Computed properties of Ca3Mg4La (P4/mmm)

The starting structure is a calculated one from the Alexandria database (agm005968091).

How was it computed?
The geometry is from r2SCAN (our DFT code, 500 eV cutoff) under symmetry constraints. Single-point runs followed with the hybrid HSE06 (our DFT code). Values from PBEsol (our DFT code) and the machine-learned potential MACE-MPA-0 follow a separate relaxation.

Computing times, on virtual CPUs of a shared AMD EPYC server
Method | k-points | One run
r2SCAN (our DFT code) | 9×9×2 | 41 s on 1 CPU
r2SCAN (VASP) | 9×9×2 | not given
PBEsol (our DFT code) | 9×9×2 | 30 s on 1 CPU
r2SCAN+SOC (our DFT code) | 9×9×2 | 61 s on 2 CPUs
OFR2 (VASP) | 9×9×2 | not given
MS0 (VASP) | 9×9×2 | not given
HSE06 (our DFT code) | 9×9×2 | 66 s on 6 CPUs
MACE-MPA-0 | n/a | under 1 s on 1 CPU
One run is the wall time to compute the 8-atom cell from scratch, at fixed geometry with those k-points, plus any analysis of its bands, orbitals and charges, which differs between methods.

HSE06 tends to make a metal's bands too wide and its moments too large, so a GGA is often nearer to measurement. The density of states is a broadened average over interpolated bands, and can be 20% or more from the value at the Fermi level itself.

Where are the atoms?
The crystal is tetragonal (P4/mmm). Its primitive cell in extended XYZ format, in Å:
8
Lattice="3.9213 0 0 0 3.9213 0 0 0 16.393" pbc="T T T"
Mg 1.961 1.961 2.019
Mg 1.961 1.961 14.374
Mg 1.961 1.961 6.091
Mg 1.961 1.961 10.302
Ca 0 0 0
Ca 0 0 4.072
Ca 0 0 12.321
La 0 0 8.197

What is known of its stability?
At 0 K, PBEsol finds no imaginary vibration at the zone centre.

What does the calculation predict?
Property | r2SCAN | HSE06 | PBEsol | MACE-MPA-0
Formation energy (eV/atom) | −0.085 | n/a | −0.082 | −0.091
Volume per atom (Å³) | 31.51 | n/a | 30.21 | 31.22
Bulk modulus (GPa) | n/a | n/a | 28 | 27
Density of states at E_F (states/eV per atom) | 0.96 | 0.84 | 1.04 | n/a
Shear modulus (GPa) | n/a | n/a | 11 | 17
Highest phonon at Γ (cm⁻¹) | n/a | n/a | 206 | 196

It has no band gap in r2SCAN. It has none in HSE06 either.